Relaxed structures: IrCoCu4Al6

Hydrostatic pressure was applied to IrCoCu4Al6. The atoms and the lattice relaxed at each pressure.

IrCoCu4Al6 (P2/m), at 4 GPa, relaxed in PBEsol (VASP):
{"group": "P2/m", "cell": {"a": 4.861, "b": 4.662, "c": 6.977, "beta": 91.58}, "sites": [["Al", "1e", 0.5, 0.5, 0], ["Al", "1g", 0.5, 0, 0.5], ["Al", "2m", 0.2026, 0, 0.8723], ["Al", "2n", 0.1878, 0.5, 0.6484], ["Co", "1b", 0, 0.5, 0], ["Cu", "4o", 0.2771, 0.2489, 0.24], ["Ir", "1c", 0, 0, 0.5]]}

IrCoCu4Al6 (P2/m), at 8 GPa, relaxed in PBEsol (VASP):
{"group": "P2/m", "cell": {"a": 4.821, "b": 4.629, "c": 6.916, "beta": 91.6}, "sites": [["Al", "1e", 0.5, 0.5, 0], ["Al", "1g", 0.5, 0, 0.5], ["Al", "2m", 0.2044, 0, 0.873], ["Al", "2n", 0.1923, 0.5, 0.6468], ["Co", "1b", 0, 0.5, 0], ["Cu", "4o", 0.2778, 0.2492, 0.2402], ["Ir", "1c", 0, 0, 0.5]]}

IrCoCu4Al6 (P2/m), at 12 GPa, relaxed in PBEsol (VASP):
{"group": "P2/m", "cell": {"a": 4.786, "b": 4.6, "c": 6.861, "beta": 91.62}, "sites": [["Al", "1e", 0.5, 0.5, 0], ["Al", "1g", 0.5, 0, 0.5], ["Al", "2m", 0.206, 0, 0.8736], ["Al", "2n", 0.196, 0.5, 0.6455], ["Co", "1b", 0, 0.5, 0], ["Cu", "4o", 0.2784, 0.2493, 0.2404], ["Ir", "1c", 0, 0, 0.5]]}
